CrSnO4 (P21/c)

The starting structure is that of PbCrO4 (P21/c), with Pb replaced by Sn.

VASP relaxed the atoms and the lattice in PBE+U, with PBE PAW potentials (O, Cr_pv, Sn_d), a 520 eV cutoff, Gaussian smearing of 0.05 eV, U = 3.7 eV on Cr d and 4×3×3 k-points along the computed cell's own vectors. r2SCAN was run once at that geometry, with no U, from the same starting spins. Its potential for Cr has the 3p shell in the core. The spins are collinear and spin–orbit coupling is left out, so no moment has an orbital part. An atom's moment is the part within a sphere round it, so the atoms' moments needn't add up to the cell's.

Computing times, on virtual CPUs of a shared server
Method | k-points | Work | Runs | Total CPU time
PBE+U (VASP) | 4×3×3 | 1 cell of 24 atoms, relaxed | 6 | 3.5 h
r2SCAN (VASP) | 4×3×3 | 1 cell of 24 atoms, fixed geometry | 1 | 83 min
A total includes any relaxation, mostly from another method's geometry, and further runs for band edges, spin states, other properties or references, whose cells and meshes can differ.

The PBE+U formation energy is against the pure elements, each relaxed by the same method but with no U on Cr. It includes the fitted corrections of Wang et al. (2021) that the Materials Project uses: −0.687 eV for each O and −1.999 eV for each Cr. In a test on known compounds, such values lay typically 0.05 eV per atom from measured enthalpies, and over 0.18 in one case of ten. It doesn't show whether the crystal is stable against other compounds.

The crystal is monoclinic, P21/c (No. 14), with a = 6.853 Å, b = 7.825 Å, c = 8.663 Å, β = 125.7°. These and the sites are of the conventional cell, and the computed one has 24 atoms.

Element | Site | Position | Spin moment in PBE+U (μB) | Spin moment in r2SCAN (μB)
O | 4e | 0.5834, 0.3014, 0.3925 | 0.00 | 0.00
O | 4e | 0.3534, 0.4123, 0.0403 | 0.00 | 0.00
O | 4e | 0.1598, 0.4696, 0.2424 | 0.00 | 0.00
O | 4e | 0.1617, 0.1471, 0.1324 | 0.00 | 0.00
Cr | 4e | 0.3122, 0.3333, 0.2035 | 0.00 | 0.00
Sn | 4e | 0.1975, 0.9056, 0.2918 | 0.00 | 0.00

Net spin moment of the 24-atom cell: PBE+U gives 0.00 μB, r2SCAN gives 0.00 μB
Formation energy: PBE+U gives −1.697 eV/atom
Volume: PBE+U gives 15.72 Å³ per atom

In PBE+U the state given has no atom with a moment of 0.1 μB or more, and a gap at the computed k-points. Its spins started with sizes of 4 μB on Cr. The crystal was first relaxed from a start with parallel spins, and two other patterns of signs were then tried at that geometry. Both ended with much the same moments as the first. An order that wasn't tried may lie lower. The relaxation kept the symmetry of the atoms and their starting spins. Any distortions of under 0.02 Å were then averaged out.